Crystal record: Cs2RbCoF5 (P4/mbm)

The starting structure is that of RbK2PdF5 (P4/mbm), with Pd replaced by Co, and K replaced by Cs.

Method
VASP relaxed the atoms and the lattice in PBE+U, with PBE PAW potentials (F, Co, Rb_sv, Cs_sv), a 520 eV cutoff, Gaussian smearing of 0.05 eV, U = 3.32 eV on Co d and 3×3×4 k-points along the computed cell's own vectors. r2SCAN was run once at that geometry, with no U, from the same starting spins. The spins are collinear and spin–orbit coupling is left out, so no moment has an orbital part. An atom's moment is the part within a sphere round it, so the atoms' moments needn't add up to the cell's. In a test, such moments on V to Ni lay typically 0.2 to 0.4 μB from measured ordered moments. In a test, a search of spin orders like the one below ended with antiparallel spins for three in four known antiferromagnets, and with parallel ones for seven in eight ferromagnets.

Computing times, on virtual CPUs of a shared Intel Xeon server
Method | k-points | Work | Runs | Total CPU time
PBE+U (VASP) | 3×3×4 | 1 cell of 18 atoms, relaxed | 4 | 95 min
r2SCAN (VASP) | 3×3×4 | 1 cell of 18 atoms, fixed geometry | 1 | 65 min
A total includes any relaxation, mostly from another method's geometry, and further runs for band edges, spin states, other properties or references, whose cells and meshes can differ.

A machine-learned potential finds that the relaxed structure, once disturbed, distorts and gains about 63 meV per atom or more. The PBE+U formation energy is against the pure elements, each relaxed by the same method but with no U on Co. It includes the fitted corrections of Wang et al. (2021) that the Materials Project uses: −0.462 eV for each F and −1.638 eV for each Co. In a test on known compounds, such values lay typically 0.05 eV per atom from measured enthalpies, and over 0.18 in one case of ten. It doesn't show whether the crystal is stable against other compounds.

Structure
The crystal is tetragonal, P4/mbm (No. 127), with a = 7.904 Å, c = 6.765 Å. These and the sites are of the conventional cell, and the computed one has 18 atoms.

Element | Site | Position | Spin moment in PBE+U (μB) | Spin moment in r2SCAN (μB)
F | 8k | 0.3747, 0.1253, 0.1961 | 0.05 | 0.07
F | 2b | 0, 0, 1/2 | 0.00 | 0.00
Co | 2d | 0, 1/2, 0 | 2.73 | 2.70
Rb | 2a | 0, 0, 0 | 0.00 | 0.00
Cs | 4h | 0.1778, 0.3222, 1/2 | 0.00 | 0.00

Results
Property | Method and value
Net spin moment of the 18-atom cell | PBE+U gives 6.00 μB, r2SCAN gives 6.00 μB
Formation energy | PBE+U gives −2.674 eV/atom
Volume | PBE+U gives 23.48 Å³ per atom

In PBE+U the state given has parallel spins, and a gap at the computed k-points. Its spins started with sizes of 4 μB on Co. The crystal was first relaxed from a start with parallel spins, and one other pattern of signs was then tried at that geometry. The first state is the one given. The other had antiparallel spins that cancel, and lay within 1 meV per atom of Co of it, above or below. So small a difference leaves the true order open. The relaxation kept the symmetry of the atoms and their starting spins. Any distortions of under 0.02 Å were then averaged out.